Relaxed structures: Mn2NiCu

Shear strain was applied to Mn2NiCu between [0001] and [11-20]. The strain is the decrease of the right angle between them, in hundredths of a radian. Only the atoms relaxed in the strained cells.

Mn2NiCu (R3m), relaxed in r2SCAN (VASP):
{"group": "R3m", "cell": {"a": 2.463, "c": 24.434}, "sites": [["Cu", "3a", 0, 0, 0.0005], ["Mn", "3a", 0, 0, 0.2456], ["Mn", "3a", 0, 0, 0.5019], ["Ni", "3a", 0, 0, 0.752]]}

Mn2NiCu (R3m), +1.2% shear strain between [0001] and [11-20], relaxed in r2SCAN (VASP):
4
Lattice="-0.0074 -1.2315 -2.133 0.0148 2.463 0 8.1443 0.0489 1.422" pbc="T T T"
Ni 2.092 1.249 -0.711
Cu 0.012 0 -0.001
Mn 6 0.026 0.001
Mn 4.127 1.261 0.711

Mn2NiCu (R3m), +1.2% shear strain between [0001] and [11-20], relaxed in PBEsol (VASP):
4
Lattice="-0.0074 -1.2274 -2.1259 0.0147 2.4548 0 8.1148 0.0487 1.4173" pbc="T T T"
Ni 2.085 1.246 -0.709
Cu 0.01 -0.001 0
Mn 5.981 0.027 0.001
Mn 4.11 1.256 0.708

Mn2NiCu (R3m), +2.4% shear strain between [0001] and [11-20], relaxed in r2SCAN (VASP):
4
Lattice="-0.0148 -1.2315 -2.133 0.0296 2.463 0 8.1443 0.0977 1.422" pbc="T T T"
Ni 2.1 1.266 -0.711
Cu 0.012 0 0
Mn 6 0.054 0.001
Mn 4.135 1.29 0.71

Mn2NiCu (R3m), +2.4% shear strain between [0001] and [11-20], relaxed in PBEsol (VASP):
4
Lattice="-0.0147 -1.2274 -2.1259 0.0295 2.4548 0 8.1148 0.0974 1.4173" pbc="T T T"
Ni 2.092 1.265 -0.71
Mn 5.981 0.053 0.002
Cu 0.04 2.453 0
Mn 4.118 1.285 0.708

Mn2NiCu (R3m), +3.6% shear strain between [0001] and [11-20], relaxed in r2SCAN (VASP):
4
Lattice="-0.0222 -1.2315 -2.133 0.0443 2.463 0 8.1443 0.1466 1.422" pbc="T T T"
Ni 2.107 1.284 -0.712
Cu 0.012 -0.001 -0.001
Mn 5.999 0.081 0.003
Mn 4.142 1.319 0.71

Mn2NiCu (R3m), +3.6% shear strain between [0001] and [11-20], relaxed in PBEsol (VASP):
4
Lattice="-0.0221 -1.2274 -2.1259 0.0442 2.4548 0 8.1148 0.1461 1.4173" pbc="T T T"
Ni 2.1 1.283 -0.711
Mn 5.98 0.079 0.003
Cu 0.054 2.453 0
Mn 4.126 1.314 0.708
